Orthorhombic Y3GaO from first principles

The starting structure is a calculated one from the Alexandria database (agm002363709).

Structure relaxed by r2SCAN in our DFT code. Also run on that structure: the hybrid HSEsol+SOC (our DFT code). Relaxed separately: the hybrid HSE06 (our DFT code) and PBEsol (our DFT code).

Computing times, on virtual CPUs of a shared AMD EPYC server
Method | k-points | One run
r2SCAN (our DFT code) | 9×9×3 | 59 s on 1 CPU
PBEsol (our DFT code) | 9×9×3 | 43 s on 1 CPU
TASK (VASP) | 9×9×3 | not given
r2SCAN+rVV10 (our DFT code) | 9×9×3 | 43 s on 1 CPU
HSEsol+SOC (our DFT code) | 9×9×3 | 3.9 min on 16 CPUs
HSE06 (our DFT code) | 9×9×3 | 52 s on 8 CPUs
One run is the wall time to compute the 10-atom cell from scratch, at fixed geometry with those k-points, plus any analysis of its bands, orbitals and charges, which differs between methods.

HSE06 tends to make a metal's bands too wide and its moments too large, so a GGA is often nearer to measurement. HSEsol+SOC tends to make a metal's bands too wide and its moments too large, so a GGA is often nearer to measurement. HSEsol is HSE06's screened hybrid on PBEsol in place of PBE. The density of states is a broadened average over interpolated bands, and can be 20% or more from the value at the Fermi level itself.

data_Y3GaO
_symmetry_space_group_name_H-M 'Cmcm'
_symmetry_Int_Tables_number 63
_cell_length_a 3.673
_cell_length_b 12.281
_cell_length_c 9.379
_cell_angle_alpha 90
_cell_angle_beta 90
_cell_angle_gamma 90
loop_
_atom_site_label
_atom_site_fract_x
_atom_site_fract_y
_atom_site_fract_z
O1 0 0 0
Ga1 0 0.2549 0.25
Y1 0 0.0542 0.75
Y2 0 0.6271 0.0518

Property | r2SCAN | HSE06 | PBEsol | HSEsol+SOC
Formation energy (eV/atom) | −1.599 | −1.529 | −1.523 | n/a
Volume per atom (Å³) | 21.15 | 21.21 | 20.36 | n/a
Bulk modulus (GPa) | 83 | n/a | 85 | n/a
Density of states within 0.4 eV of E_F (states/eV per atom) | 0.67 | 0.54 | 0.73 | 0.55
Shear modulus (GPa) | 52 | n/a | 51 | n/a
Debye temperature from elasticity (K) | 367 | n/a | 362 | n/a

It has no band gap in r2SCAN, and the states at the Fermi level are mainly Y d. It has none in HSEsol+SOC or HSE06 either.

At 0 K, PBEsol finds no imaginary vibration at the zone centre.